Tetragonal YNi4Sb2 from first principles

The starting structure is a calculated one from the Alexandria database (agm006027549).

The geometry is from r2SCAN (our DFT code, 500 eV cutoff) under symmetry constraints. Single-point runs followed with the hybrid HSE06 (our DFT code) and the hybrid HISS+SOC (our DFT code). Values from PBEsol (our DFT code) follow a separate relaxation.

Computing times, on virtual CPUs of a shared AMD EPYC server
Method | k-points | One run
r2SCAN (our DFT code) | 4×4×8 | 88 s on 1 CPU
r2SCAN (VASP) | 4×4×8 | not given
PBEsol (our DFT code) | 4×4×8 | 48 s on 1 CPU
r2SCAN+rVV10 (our DFT code) | 4×4×8 | 1.8 min on 2 CPUs
HSE06 (our DFT code) | 4×4×8 | 81 s on 8 CPUs
HISS+SOC (our DFT code) | 4×4×8 | 7.9 min on 16 CPUs
PBEsol+DMFT (w2dynamics) | 8×6×6 | not given
One run is the wall time to compute the 14-atom cell from scratch, at fixed geometry with those k-points, plus any analysis of its bands, orbitals and charges, which differs between methods. DMFT's k-points and times are for primitive cells, which can have fewer atoms, and one run covers its bands and all the iterations of its loop.

The properties listed below are for a state with no moment on Ni. HSE06 tends to make a metal's bands too wide and its moments too large, so a GGA is often nearer to measurement. HISS+SOC tends to make a metal's bands too wide and its moments too large, so a GGA is often nearer to measurement. HISS is a doubly range-separated hybrid on PBE, with exact exchange only at middle range. The density of states is a broadened average over interpolated bands, and can be 20% or more from the value at the Fermi level itself.

The crystal is tetragonal (P42/mnm). Its primitive cell in extended XYZ format, in Å:
14
Lattice="7.4956 0 0 0 7.4956 0 0 0 4.0087" pbc="T T T"
Ni 1.031 4.437 0
Ni 6.464 3.059 0
Ni 6.807 4.779 2.004
Ni 0.689 2.717 2.004
Ni 4.779 6.807 2.004
Ni 2.717 0.689 2.004
Ni 3.059 6.464 0
Ni 4.437 1.031 0
Y 0 0 0
Y 3.748 3.748 2.004
Sb 2.116 2.116 0
Sb 5.38 5.38 0
Sb 1.632 5.864 2.004
Sb 5.864 1.632 2.004

At 0 K, PBEsol finds no imaginary vibration at the zone centre.

Property | Method and value
Formation energy (eV/atom) | r2SCAN gives −0.414, PBEsol gives −0.450
Volume per atom (Å³) | r2SCAN gives 16.09, PBEsol gives 15.73
Bulk modulus (GPa) | PBEsol gives 139
Density of states within 0.4 eV of E_F (states/eV per atom) | r2SCAN gives 0.75, HSE06 gives 0.50, PBEsol gives 0.76, HISS+SOC gives 0.46
Shear modulus (GPa) | PBEsol gives 52
Debye temperature from elasticity (K) | PBEsol gives 328
Highest phonon at Γ (cm⁻¹) | PBEsol gives 258

It has no band gap in r2SCAN, and the states at the Fermi level are mainly Ni d. It has none in HSE06 or HISS+SOC either. Dynamical mean-field theory (PBEsol+DMFT in w2dynamics; U = 8.5 eV and J = 0.93 eV on Ni d; a static U of 2 eV on Sb p) describes the paramagnet at 600 K. Such results depend on U and J, and some true Mott insulators stay metals. The paramagnet is a Fermi liquid. It has a mass enhancement of 1.5 and no large unscreened d moment.